Relaxed structures: SmY

One point defect at a time was put into SmY: Y vacancy (site 1 of 2); Sm vacancy. The perfect cell has 32 atoms. Its lattice was held, and the atoms relaxed.

SmY (P-6m2), spin-polarized, relaxed in PBEsol:
{"group": "P-6m2", "cell": {"a": 3.579, "c": 11.585}, "sites": [["Sm", "2g", 0, 0, 0.2483], ["Y", "1d", "1/3", "2/3", 0.5], ["Y", "1e", "2/3", "1/3", 0]]}

A neutral Y vacancy (site 1 of 2) in SmY (P-6m2), 32-atom cell, spin-polarized, relaxed in PBEsol:
{"group": "P-6m2", "cell": {"a": 7.157, "c": 23.17}, "sites": [["Sm", "2h", "1/3", "2/3", 0.1271], ["Sm", "2h", "1/3", "2/3", 0.3734], ["Sm", "6n", 0.3315, 0.1657, 0.1227], ["Sm", "6n", 0.3333, 0.1666, 0.3735], ["Y", "1b", 0, 0, 0.5], ["Y", "2i", "2/3", "1/3", 0.2484], ["Y", "3j", 0.0039, 0.5019, 0], ["Y", "3k", 0.5001, 0.0001, 0.5], ["Y", "6n", 0.1663, 0.3326, 0.2487]]}
